Monoclinic HfSn2S4Se2 from first principles

The starting structure is that of SnS2 (P-3m1), with 1/3 of the Sn replaced by Hf and 1/3 of the S replaced by Se in one ordered arrangement.

Method
Structure relaxed by PBE+D3(BJ) in the program GPAW. Also run on that structure: GLLB-SC (GPAW). Relaxed separately: the machine-learned potential PET-OMAD-S+D3(BJ).

Computing times, on virtual CPUs of a shared server
Method | k-points | One run
PBE+D3(BJ) (GPAW) | 7×7×3 | 3.1 min on 6 CPUs
GLLB-SC (GPAW) | 7×7×3 | 3.9 min on 2 CPUs
PET-OMAD-S+D3(BJ) | n/a | under 1 s on 1 CPU
One run is the wall time to compute the 9-atom cell from scratch, at fixed geometry with those k-points, plus any analysis of its bands, orbitals and charges, which differs between methods.

The formation energy's elemental references include the S8 molecule. In PBE+D3(BJ), the conduction edge lies off the points of symmetry and was only roughly located, which at times puts the electron mass 10% or more off.

Structure
The crystal is monoclinic (Cm). Its primitive cell in fractional coordinates:
a, b, c = 3.691, 7.038, 8.658 Å; α, β, γ = 102.99°, 90°, 105.2°
S 0.4735 0.947 0.1937
S 0.806 0.612 0.864
S 0.1361 0.2722 0.5298
S 0.8576 0.7153 0.4831
Se 0.2042 0.4084 0.1358
Se 0.5295 0.059 0.7889
Sn 0.0017 0.0034 0.9989
Sn 0.6661 0.3322 0.3368
Hf 0.3253 0.6507 0.669

Properties
Property | Method and value
Band gap (eV) | PBE+D3(BJ) gives 0.44, GLLB-SC gives 1.12
Formation energy (eV/atom) | PBE+D3(BJ) gives −0.819, PET-OMAD-S+D3(BJ) gives −0.842
Volume per atom (Å³) | PBE+D3(BJ) gives 23.45, PET-OMAD-S+D3(BJ) gives 21.84
Bulk modulus (GPa) | PET-OMAD-S+D3(BJ) gives 43
Harmonic-mean electron mass (m_e) | PBE+D3(BJ) gives 0.761

In PBE+D3(BJ) the gap is indirect; the valence edge is mainly S p and Se p.

Stability
At 0 K, PET-OMAD-S+D3(BJ) finds no imaginary vibration in a supercell of 36 atoms.